Relaxed structures: B4N2PAs

Shear strain was applied to B4N2PAs between [11-20] and [0001]. The strain is the decrease of the right angle between them, in hundredths of a radian. Only the atoms relaxed in the strained cells.

B4N2PAs (P3m1), relaxed in MS-B86bl (VASP):
{"group": "P3m1", "cell": {"a": 2.957, "c": 9.901}, "sites": [["As", "1b", "1/3", "2/3", 0.6874], ["B", "1b", "1/3", "2/3", 0.4776], ["B", "1b", "1/3", "2/3", 0.9883], ["B", "1c", "2/3", "1/3", 0.2653], ["B", "1c", "2/3", "1/3", 0.7779], ["N", "1c", "2/3", "1/3", 0.428], ["N", "1c", "2/3", "1/3", 0.9377], ["P", "1b", "1/3", "2/3", 0.1877]]}

B4N2PAs (P3m1), relaxed in HSE03 (our DFT code):
{"group": "P3m1", "cell": {"a": 2.931, "c": 9.843}, "sites": [["As", "1b", "1/3", "2/3", 0.6874], ["B", "1b", "1/3", "2/3", 0.4777], ["B", "1b", "1/3", "2/3", 0.9872], ["B", "1c", "2/3", "1/3", 0.2666], ["B", "1c", "2/3", "1/3", 0.7776], ["N", "1c", "2/3", "1/3", 0.4285], ["N", "1c", "2/3", "1/3", 0.9375], ["P", "1b", "1/3", "2/3", 0.1875]]}

B4N2PAs (P3m1), +0.75% shear strain between [11-20] and [0001], relaxed in r2SCAN (our DFT code):
8
Lattice="1.4725 0.0055 2.5505 1.4725 0.0055 -2.5505 0.0372 9.8654 0" pbc="T T T"
P 1.481 1.856 -0.85
B 1.492 4.726 -0.85
As 1.499 6.788 -0.85
B 1.514 9.752 -0.85
B 1.48 2.628 0.85
N 1.487 4.233 0.85
B 1.498 7.67 0.85
N 1.507 9.25 0.85

B4N2PAs (P3m1), +0.75% shear strain between [11-20] and [0001], relaxed in PBEsol (our DFT code):
8
Lattice="1.4621 0.0055 2.5325 1.4621 0.0055 -2.5325 0.037 9.8622 0" pbc="T T T"
P 1.47 1.851 -0.844
B 1.481 4.709 -0.844
As 1.488 6.773 -0.844
B 1.502 9.746 -0.844
B 1.469 2.637 0.844
N 1.477 4.233 0.844
B 1.488 7.687 0.844
N 1.498 9.254 0.844

B4N2PAs (P3m1), +0.75% shear strain between [11-20] and [0001], relaxed in MS-B86bl (VASP):
8
Lattice="1.4785 0.0055 2.5608 1.4785 0.0055 -2.5608 0.0374 9.9009 0" pbc="T T T"
P 1.486 1.864 -0.854
B 1.498 4.734 -0.854
As 1.505 6.811 -0.854
B 1.519 9.791 -0.854
B 1.486 2.632 0.854
N 1.493 4.244 0.854
B 1.504 7.707 0.854
N 1.514 9.29 0.854

B4N2PAs (P3m1), +0.75% shear strain between [11-20] and [0001], relaxed in HSE03 (our DFT code):
8
Lattice="1.4658 0.0055 2.5388 1.4658 0.0055 -2.5388 0.0371 9.8415 0" pbc="T T T"
P 1.474 1.851 -0.846
B 1.485 4.707 -0.846
As 1.492 6.77 -0.846
B 1.506 9.721 -0.846
B 1.473 2.629 0.846
N 1.48 4.223 0.846
B 1.491 7.659 0.846
N 1.501 9.232 0.846

B4N2PAs (P3m1), +0.75% shear strain between [11-20] and [0001], relaxed in HSE06 (our DFT code):
8
Lattice="1.4651 0.0055 2.5376 1.4651 0.0055 -2.5376 0.0371 9.8376 0" pbc="T T T"
P 1.473 1.851 -0.846
B 1.484 4.705 -0.846
As 1.491 6.768 -0.846
B 1.505 9.717 -0.846
B 1.473 2.628 0.846
N 1.48 4.221 0.846
B 1.491 7.655 0.846
N 1.5 9.228 0.846

B4N2PAs (P3m1), +1.5% shear strain between [11-20] and [0001], relaxed in r2SCAN (our DFT code):
8
Lattice="1.4725 0.011 2.5505 1.4725 0.011 -2.5505 0.0745 9.8654 0" pbc="T T T"
P 1.489 1.862 -0.85
As 1.524 6.793 -0.85
B 1.555 9.758 -0.85
B 1.513 4.731 -0.85
N 1.501 4.238 0.85
N 1.542 9.256 0.85
B 1.488 2.634 0.85
B 1.523 7.676 0.85

B4N2PAs (P3m1), +1.5% shear strain between [11-20] and [0001], relaxed in PBEsol (our DFT code):
8
Lattice="1.4621 0.011 2.5325 1.4621 0.011 -2.5325 0.074 9.8622 0" pbc="T T T"
P 1.478 1.856 -0.844
B 1.5 4.714 -0.844
As 1.515 6.779 -0.844
B 1.542 9.751 -0.844
B 1.477 2.642 0.844
N 1.491 4.238 0.844
B 1.514 7.693 0.844
N 1.533 9.259 0.844

B4N2PAs (P3m1), +1.5% shear strain between [11-20] and [0001], relaxed in MS-B86bl (VASP):
8
Lattice="1.4785 0.011 2.5608 1.4785 0.011 -2.5608 0.0748 9.9009 0" pbc="T T T"
P 1.494 1.87 -0.854
B 1.516 4.74 -0.854
As 1.531 6.816 -0.853
B 1.56 9.796 -0.854
B 1.493 2.638 0.854
N 1.507 4.249 0.853
B 1.53 7.713 0.854
N 1.55 9.295 0.853

B4N2PAs (P3m1), +1.5% shear strain between [11-20] and [0001], relaxed in HSE03 (our DFT code):
8
Lattice="1.4658 0.0109 2.5388 1.4658 0.0109 -2.5388 0.0741 9.8415 0" pbc="T T T"
P 1.482 1.857 -0.846
B 1.503 4.712 -0.846
As 1.518 6.776 -0.846
B 1.546 9.727 -0.846
B 1.481 2.634 0.846
N 1.494 4.228 0.846
B 1.517 7.664 0.847
N 1.536 9.237 0.846

B4N2PAs (P3m1), +1.5% shear strain between [11-20] and [0001], relaxed in HSE06 (our DFT code):
8
Lattice="1.4651 0.0109 2.5376 1.4651 0.0109 -2.5376 0.0741 9.8376 0" pbc="T T T"
P 1.481 1.856 -0.846
B 1.503 4.711 -0.846
As 1.518 6.773 -0.845
B 1.545 9.722 -0.846
B 1.48 2.633 0.846
N 1.494 4.227 0.846
B 1.517 7.66 0.846
N 1.535 9.233 0.845

B4N2PAs (P3m1), +2.25% shear strain between [11-20] and [0001], relaxed in r2SCAN (our DFT code):
8
Lattice="1.4725 0.0165 2.5505 1.4725 0.0165 -2.5505 0.1117 9.8654 0" pbc="T T T"
P 1.497 1.867 -0.85
B 1.596 9.763 -0.85
B 1.532 4.737 -0.85
As 1.551 6.799 -0.849
N 1.515 4.243 0.849
N 1.577 9.261 0.849
B 1.495 2.639 0.85
B 1.549 7.682 0.851

B4N2PAs (P3m1), +2.25% shear strain between [11-20] and [0001], relaxed in PBEsol (our DFT code):
8
Lattice="1.4621 0.0164 2.5325 1.4621 0.0164 -2.5325 0.1109 9.8622 0" pbc="T T T"
P 1.486 1.862 -0.844
B 1.518 4.719 -0.843
As 1.541 6.784 -0.844
B 1.582 9.757 -0.844
B 1.484 2.647 0.844
N 1.506 4.243 0.844
B 1.539 7.699 0.844
N 1.568 9.265 0.843

B4N2PAs (P3m1), +2.25% shear strain between [11-20] and [0001], relaxed in MS-B86bl (VASP):
8
Lattice="1.4785 0.0165 2.5608 1.4785 0.0165 -2.5608 0.1122 9.9009 0" pbc="T T T"
P 1.502 1.875 -0.853
B 1.536 4.746 -0.853
As 1.557 6.822 -0.853
B 1.601 9.802 -0.854
B 1.501 2.643 0.854
N 1.521 4.254 0.853
B 1.556 7.718 0.854
N 1.585 9.301 0.853

B4N2PAs (P3m1), +2.25% shear strain between [11-20] and [0001], relaxed in HSE03 (our DFT code):
8
Lattice="1.4658 0.0164 2.5388 1.4658 0.0164 -2.5388 0.1112 9.8415 0" pbc="T T T"
P 1.49 1.862 -0.846
B 1.523 4.718 -0.846
As 1.544 6.781 -0.846
B 1.586 9.732 -0.846
B 1.489 2.64 0.846
N 1.509 4.233 0.846
B 1.542 7.67 0.847
N 1.571 9.242 0.845

B4N2PAs (P3m1), +2.25% shear strain between [11-20] and [0001], relaxed in HSE06 (our DFT code):
8
Lattice="1.4651 0.0164 2.5376 1.4651 0.0164 -2.5376 0.1112 9.8376 0" pbc="T T T"
P 1.489 1.861 -0.846
B 1.522 4.716 -0.846
As 1.544 6.779 -0.845
B 1.585 9.728 -0.846
B 1.488 2.639 0.846
N 1.508 4.232 0.845
B 1.542 7.666 0.846
N 1.57 9.239 0.845
